Relaxed structures: Ti4MoWAl6

A uniaxial stress strained Ti4MoWAl6 along [010]. Positive strain is tensile. Indices refer to the conventional cell of the ordered crystal (C2/m). The atoms and the rest of the lattice relaxed, so that the only stress is the imposed one.

Ti4MoWAl6 (C2/m), relaxed in r2SCAN+SOC:
{"group": "C2/m", "cell": {"a": 8.096, "b": 8.395, "c": 5.872, "beta": 110.14}, "sites": [["Al", "4e", 0.25, 0.25, 0], ["Al", "8j", 0.0821, 0.2498, 0.3284], ["Mo", "2b", 0, 0.5, 0], ["Ti", "4i", 0.1691, 0.5, 0.6772], ["Ti", "4i", 0.1696, 0, 0.6778], ["W", "2a", 0, 0, 0]]}

Ti4MoWAl6 (C2/m), -0.8% uniaxial strain along [010], relaxed in r2SCAN:
{"group": "C2/m", "cell": {"a": 8.077, "b": 8.341, "c": 5.904, "beta": 109.98}, "sites": [["Al", "4e", 0.25, 0.25, 0], ["Al", "8j", 0.0821, 0.2498, 0.3286], ["Mo", "2b", 0, 0.5, 0], ["Ti", "4i", 0.1692, 0.5, 0.6769], ["Ti", "4i", 0.1694, 0, 0.6774], ["W", "2a", 0, 0, 0]]}

Ti4MoWAl6 (C2/m), -0.8% uniaxial strain along [010], relaxed in PBEsol:
{"group": "C2/m", "cell": {"a": 8.079, "b": 8.311, "c": 5.842, "beta": 110.2}, "sites": [["Al", "4e", 0.25, 0.25, 0], ["Al", "8j", 0.0824, 0.25, 0.3294], ["Mo", "2b", 0, 0.5, 0], ["Ti", "4i", 0.1692, 0.5, 0.6773], ["Ti", "4i", 0.1695, 0, 0.6777], ["W", "2a", 0, 0, 0]]}

Ti4MoWAl6 (C2/m), -0.8% uniaxial strain along [010], relaxed in r2SCAN+SOC:
{"group": "C2/m", "cell": {"a": 8.075, "b": 8.328, "c": 5.912, "beta": 109.95}, "sites": [["Al", "4e", 0.25, 0.25, 0], ["Al", "8j", 0.0822, 0.2498, 0.3287], ["Mo", "2b", 0, 0.5, 0], ["Ti", "4i", 0.1691, 0.5, 0.6768], ["Ti", "4i", 0.1694, 0, 0.6774], ["W", "2a", 0, 0, 0]]}

Ti4MoWAl6 (C2/m), +0.8% uniaxial strain along [010], relaxed in r2SCAN:
{"group": "C2/m", "cell": {"a": 8.124, "b": 8.475, "c": 5.821, "beta": 110.4}, "sites": [["Al", "4e", 0.25, 0.25, 0], ["Al", "8j", 0.082, 0.2499, 0.328], ["Mo", "2b", 0, 0.5, 0], ["Ti", "4i", 0.1693, 0.5, 0.6779], ["Ti", "4i", 0.1697, 0, 0.6783], ["W", "2a", 0, 0, 0]]}

Ti4MoWAl6 (C2/m), +0.8% uniaxial strain along [010], relaxed in PBEsol:
{"group": "C2/m", "cell": {"a": 8.112, "b": 8.445, "c": 5.771, "beta": 110.55}, "sites": [["Al", "4e", 0.25, 0.25, 0], ["Al", "8j", 0.0822, 0.25, 0.3289], ["Mo", "2b", 0, 0.5, 0], ["Ti", "4i", 0.1693, 0.5, 0.6782], ["Ti", "4i", 0.1698, 0, 0.6785], ["W", "2a", 0, 0, 0]]}

Ti4MoWAl6 (C2/m), +0.8% uniaxial strain along [010], relaxed in r2SCAN+SOC:
{"group": "C2/m", "cell": {"a": 8.114, "b": 8.462, "c": 5.835, "beta": 110.32}, "sites": [["Al", "4e", 0.25, 0.25, 0], ["Al", "8j", 0.082, 0.2498, 0.3281], ["Mo", "2b", 0, 0.5, 0], ["Ti", "4i", 0.1692, 0.5, 0.6777], ["Ti", "4i", 0.1697, 0, 0.6782], ["W", "2a", 0, 0, 0]]}

Ti4MoWAl6 (C2/m), +1.6% uniaxial strain along [010], relaxed in r2SCAN:
{"group": "C2/m", "cell": {"a": 8.143, "b": 8.543, "c": 5.786, "beta": 110.58}, "sites": [["Al", "4e", 0.25, 0.25, 0], ["Al", "8j", 0.0819, 0.2498, 0.3278], ["Mo", "2b", 0, 0.5, 0], ["Ti", "4i", 0.1694, 0.5, 0.6784], ["Ti", "4i", 0.1699, 0, 0.6787], ["W", "2a", 0, 0, 0]]}

Ti4MoWAl6 (C2/m), +1.6% uniaxial strain along [010], relaxed in PBEsol:
{"group": "C2/m", "cell": {"a": 8.128, "b": 8.512, "c": 5.74, "beta": 110.71}, "sites": [["Al", "4e", 0.25, 0.25, 0], ["Al", "8j", 0.0822, 0.25, 0.3287], ["Mo", "2b", 0, 0.5, 0], ["Ti", "4i", 0.1693, 0.5, 0.6787], ["Ti", "4i", 0.17, 0, 0.6789], ["W", "2a", 0, 0, 0]]}

Ti4MoWAl6 (C2/m), +1.6% uniaxial strain along [010], relaxed in r2SCAN+SOC:
{"group": "C2/m", "cell": {"a": 8.133, "b": 8.529, "c": 5.8, "beta": 110.5}, "sites": [["Al", "4e", 0.25, 0.25, 0], ["Al", "8j", 0.0819, 0.2498, 0.3278], ["Mo", "2b", 0, 0.5, 0], ["Ti", "4i", 0.1692, 0.5, 0.6781], ["Ti", "4i", 0.1699, 0, 0.6786], ["W", "2a", 0, 0, 0]]}

Ti4MoWAl6 (C2/m), +1.6% uniaxial strain along [010], relaxed in HSE06:
{"group": "C2/m", "cell": {"a": 8.111, "b": 8.543, "c": 5.792, "beta": 110.49}, "sites": [["Al", "4e", 0.25, 0.25, 0], ["Al", "8j", 0.0815, 0.25, 0.3261], ["Mo", "2b", 0, 0.5, 0], ["Ti", "4i", 0.1692, 0.5, 0.6781], ["Ti", "4i", 0.1699, 0, 0.6786], ["W", "2a", 0, 0, 0]]}

Ti4MoWAl6 (C2/m), +1.6% uniaxial strain along [010], other dimensions held, relaxed in r2SCAN:
{"group": "C2/m", "cell": {"a": 8.103, "b": 8.543, "c": 5.859, "beta": 110.2}, "sites": [["Al", "4e", 0.25, 0.25, 0], ["Al", "8j", 0.0819, 0.2498, 0.3277], ["Mo", "2b", 0, 0.5, 0], ["Ti", "4i", 0.1694, 0.5, 0.6783], ["Ti", "4i", 0.1698, 0, 0.6787], ["W", "2a", 0, 0, 0]]}

Ti4MoWAl6 (C2/m), +1.6% uniaxial strain along [010], other dimensions held, relaxed in PBEsol:
{"group": "C2/m", "cell": {"a": 8.096, "b": 8.512, "c": 5.805, "beta": 110.38}, "sites": [["Al", "4e", 0.25, 0.25, 0], ["Al", "8j", 0.0821, 0.2499, 0.3286], ["Mo", "2b", 0, 0.5, 0], ["Ti", "4i", 0.1695, 0.5, 0.6787], ["Ti", "4i", 0.1699, 0, 0.6791], ["W", "2a", 0, 0, 0]]}

Ti4MoWAl6 (C2/m), +1.6% uniaxial strain along [010], other dimensions held, relaxed in r2SCAN+SOC:
{"group": "C2/m", "cell": {"a": 8.096, "b": 8.529, "c": 5.871, "beta": 110.14}, "sites": [["Al", "4e", 0.25, 0.25, 0], ["Al", "8j", 0.0819, 0.2497, 0.3278], ["Mo", "2b", 0, 0.5, 0], ["Ti", "4i", 0.1693, 0.5, 0.6781], ["Ti", "4i", 0.1698, 0, 0.6787], ["W", "2a", 0, 0, 0]]}
